Computed properties of HfNb2Mo3N6 (P-62m)

This crystal was built from TiMoN2 (P-6m2; itself made from NbN by substitution) by replacing Ti by Nb, then replacing 33.3% of the Nb by Hf in an ordered pattern.

The geometry is from PBEsol (420 eV cutoff) under symmetry constraints. Values from the machine-learned potential PET-OMat-S follow a separate relaxation.

Computing times, on virtual CPUs of a shared Intel Xeon (Granite Rapids) server
Method | k-points | One run
PBEsol | 7×7×5 | 60 s on 1 CPU
r2SCAN+SOC | 7×7×5 | 12 min on 2 CPUs
PET-OMat-S | n/a | under 1 s on 1 CPU
One run is the wall time to compute the 12-atom cell from scratch, at fixed geometry with those k-points, plus any analysis of its bands, orbitals and charges, which differs between methods.

The density of states is a broadened average over interpolated bands, and can be 20% or more from the value at the Fermi level itself.

The crystal is hexagonal (P-62m). Its primitive cell in POSCAR format:
HfNb2Mo3N6
1.0
4.3619 2.5184 0
0 -5.0367 0
0 0 -5.6867
N Hf Nb Mo
6 1 2 3
Direct
0.9989 0.6656 0.2413
0.3333 0.3344 0.2413
0.6678 0 0.2413
0.9989 0.6656 0.7587
0.3333 0.3344 0.7587
0.6678 0 0.7587
0.3333 0 0.5
0.6667 0.6667 0.5
0 0.3333 0.5
0.3333 0 0
0.6667 0.6667 0
0 0.3333 0

At 0 K, PBEsol finds no imaginary vibration at the zone centre. Its PBEsol energy of mixing from NbMoN2 and HfMoN2 in the P-6m2 structure is −9 meV/atom.

Property | Method and value
Formation energy (eV/atom) | PBEsol gives −0.959, PET-OMat-S gives −0.845
Volume per atom (Å³) | PBEsol gives 10.41, PET-OMat-S gives 10.73
Bulk modulus (GPa) | PBEsol gives 343, PET-OMat-S gives 322
Density of states within 0.4 eV of E_F (states/eV per atom) | PBEsol gives 0.35
Shear modulus (GPa) | PBEsol gives 200, PET-OMat-S gives 186
Debye temperature from elasticity (K) | PBEsol gives 684, PET-OMat-S gives 664

It has no band gap in PBEsol, and the states at the Fermi level are mainly Mo d and Nb d.